Crystal record: Mg2CrAg5C2 (P4/mbm)

The starting structure is that of Mg2TiIr5B2 (P4/mbm), with Ti replaced by Cr, Ir replaced by Ag, and B replaced by C.

VASP relaxed the atoms and the lattice in PBE, with PBE PAW potentials (C, Mg, Cr_pv, Ag), a 520 eV cutoff, Gaussian smearing of 0.1 eV and 3×3×8 k-points along the computed cell's own vectors. The spins are collinear and spin–orbit coupling is left out, so no moment has an orbital part. An atom's moment is the part within a sphere round it, so the atoms' moments needn't add up to the cell's. In a test, such moments on V to Ni lay typically 0.2 to 0.4 μB from measured ordered moments. In a test, a search of spin orders like the one below ended with antiparallel spins for three in four known antiferromagnets, and with parallel ones for seven in eight ferromagnets.

Computing times, on virtual CPUs of a shared Intel Xeon server
Method | k-points | Work | Runs | Total CPU time
PBE (VASP) | 3×3×8 | 1 cell of 20 atoms, relaxed | 7 | 2.1 h
A total includes any relaxation, mostly from another method's geometry, and further runs for band edges, spin states, other properties or references, whose cells and meshes can differ.

A machine-learned potential finds that the relaxed structure, once disturbed, distorts and gains about 267 meV per atom or more. The atoms moved far, or the cell changed much in shape, as it relaxed. So its bonds may not be those of the starting structure. The PBE formation energy is against the pure elements, each relaxed by the same method, and has no fitted corrections. In a test on known compounds, such values lay typically 0.05 eV per atom from measured enthalpies, and over 0.18 in one case of ten.

The crystal is tetragonal (P4/mbm). Its 20-atom cell in fractional coordinates:
a, b, c = 9.239, 9.239, 3.636 Å; α, β, γ = 90°, 90°, 90°
C 0.6224 0.1224 0
C 0.3776 0.8776 0
C 0.1224 0.3776 0
C 0.8776 0.6224 0
Mg 0.8252 0.3252 0
Mg 0.1748 0.6748 0
Mg 0.3252 0.1748 0
Mg 0.6748 0.8252 0
Cr 0.5 0.5 0
Cr 0 0 0
Ag 0.5 0 0.5
Ag 0 0.5 0.5
Ag 0.7085 0.572 0.5
Ag 0.2915 0.428 0.5
Ag 0.2085 0.928 0.5
Ag 0.7915 0.072 0.5
Ag 0.428 0.7085 0.5
Ag 0.572 0.2915 0.5
Ag 0.072 0.2085 0.5
Ag 0.928 0.7915 0.5

Spin moments in μB, in the same order of atoms:
PBE: 0.00 0.00 0.00 0.00 0.00 0.00 0.00 0.00 3.58 −3.58 0.00 0.00 0.02 0.02 −0.02 −0.02 0.02 0.02 −0.02 −0.02

Net spin moment of the 20-atom cell: PBE gives 0.00 μB
Formation energy: PBE gives 0.772 eV/atom
Volume: PBE gives 15.52 Å³ per atom

In PBE the state given has antiparallel spins that cancel, and no gap or one of under 0.1 eV. Its spins started with sizes of 3 μB on Cr. The crystal was first relaxed from a start with parallel spins, and one other pattern of signs was then tried at that geometry. That lay 64 meV per atom of Cr below the first state, so it was relaxed in its turn and is the one given. The first had parallel spins, with a net moment of 8.07 μB for this cell. An order that wasn't tried may lie lower. The relaxation kept the symmetry of the atoms and their starting spins. Any distortions of under 0.02 Å were then averaged out.

As the formation energy is positive, the crystal is unstable against its elements in this method.